Relaxed structures: TaW2MoN4

In TaW2MoN4, one Ta atom in 4 was replaced by V, Nb or Bi. All runs used one cell of 32 atoms, in which the atoms and the lattice relaxed.

TaW2MoN4 (P-3m1), relaxed in PBEsol (Quantum ESPRESSO):
{"group": "P-3m1", "cell": {"a": 2.841, "c": 11.506}, "sites": [["Mo", "1a", 0, 0, 0], ["N", "2d", "1/3", "2/3", 0.1249], ["N", "2d", "1/3", "2/3", 0.6278], ["Ta", "1b", 0, 0, 0.5], ["W", "2c", 0, 0, 0.247]]}

V substituting for Ta in TaW2MoN4 (P-3m1), 1 in 4, relaxed in r2SCAN (VASP):
{"group": "P-3m1", "cell": {"a": 5.701, "c": 11.521}, "sites": [["Mo", "1a", 0, 0, 0], ["Mo", "3e", 0, 0.5, 0], ["N", "2d", "1/3", "2/3", 0.3709], ["N", "2d", "1/3", "2/3", 0.8767], ["N", "6i", 0.1644, 0.3287, 0.6231], ["N", "6i", 0.167, 0.3341, 0.1275], ["Ta", "3f", 0, 0.5, 0.5], ["V", "1b", 0, 0, 0.5], ["W", "2c", 0, 0, 0.2509], ["W", "6i", 0.0093, 0.5047, 0.7514]]}

V substituting for Ta in TaW2MoN4 (P-3m1), 1 in 4, relaxed in PBEsol (Quantum ESPRESSO):
{"group": "P-3m1", "cell": {"a": 5.663, "c": 11.445}, "sites": [["Mo", "1a", 0, 0, 0], ["Mo", "3e", 0, 0.5, 0], ["N", "2d", "1/3", "2/3", 0.3728], ["N", "2d", "1/3", "2/3", 0.8752], ["N", "6i", 0.1645, 0.329, 0.6241], ["N", "6i", 0.1667, 0.3333, 0.1262], ["Ta", "3f", 0, 0.5, 0.5], ["V", "1b", 0, 0, 0.5], ["W", "2c", 0, 0, 0.2507], ["W", "6i", 0.0024, 0.5012, 0.7515]]}

Nb substituting for Ta in TaW2MoN4 (P-3m1), 1 in 4, relaxed in r2SCAN (VASP):
{"group": "P-3m1", "cell": {"a": 5.716, "c": 11.59}, "sites": [["Mo", "1a", 0, 0, 0], ["Mo", "3e", 0, 0.5, 0], ["N", "2d", "1/3", "2/3", 0.3727], ["N", "2d", "1/3", "2/3", 0.8746], ["N", "6i", 0.1665, 0.3331, 0.1251], ["N", "6i", 0.1677, 0.3355, 0.6283], ["Nb", "1b", 0, 0, 0.5], ["Ta", "3f", 0, 0.5, 0.5], ["W", "2c", 0, 0, 0.2475], ["W", "6i", 0.0004, 0.5002, 0.2471]]}

Nb substituting for Ta in TaW2MoN4 (P-3m1), 1 in 4, relaxed in PBEsol (Quantum ESPRESSO):
{"group": "P-3m1", "cell": {"a": 5.683, "c": 11.501}, "sites": [["Mo", "1a", 0, 0, 0], ["Mo", "3e", 0, 0.5, 0], ["N", "2d", "1/3", "2/3", 0.3723], ["N", "2d", "1/3", "2/3", 0.8751], ["N", "6i", 0.1666, 0.3331, 0.1248], ["N", "6i", 0.1678, 0.3356, 0.6285], ["Nb", "1b", 0, 0, 0.5], ["Ta", "3f", 0, 0.5, 0.5], ["W", "2c", 0, 0, 0.2475], ["W", "6i", 0, 0.5, 0.2471]]}

Bi substituting for Ta in TaW2MoN4 (P-3m1), 1 in 4, relaxed in r2SCAN (VASP):
{"group": "P-3m1", "cell": {"a": 5.778, "c": 11.747}, "sites": [["Bi", "1b", 0, 0, 0.5], ["Mo", "1a", 0, 0, 0], ["Mo", "3e", 0, 0.5, 0], ["N", "2d", "1/3", "2/3", 0.3738], ["N", "2d", "1/3", "2/3", 0.8713], ["N", "6i", 0.1653, 0.3306, 0.1202], ["N", "6i", 0.1777, 0.3554, 0.6497], ["Ta", "3f", 0, 0.5, 0.5], ["W", "2c", 0, 0, 0.2408], ["W", "6i", 0.0219, 0.511, 0.2427]]}

Bi substituting for Ta in TaW2MoN4 (P-3m1), 1 in 4, relaxed in PBEsol (Quantum ESPRESSO):
{"group": "P-3m1", "cell": {"a": 5.74, "c": 11.647}, "sites": [["Bi", "1b", 0, 0, 0.5], ["Mo", "1a", 0, 0, 0], ["Mo", "3e", 0, 0.5, 0], ["N", "2d", "1/3", "2/3", 0.3728], ["N", "2d", "1/3", "2/3", 0.8731], ["N", "6i", 0.1654, 0.3308, 0.1203], ["N", "6i", 0.1784, 0.3569, 0.6471], ["Ta", "3f", 0, 0.5, 0.5], ["W", "2c", 0, 0, 0.2414], ["W", "6i", 0.0171, 0.5085, 0.2428]]}
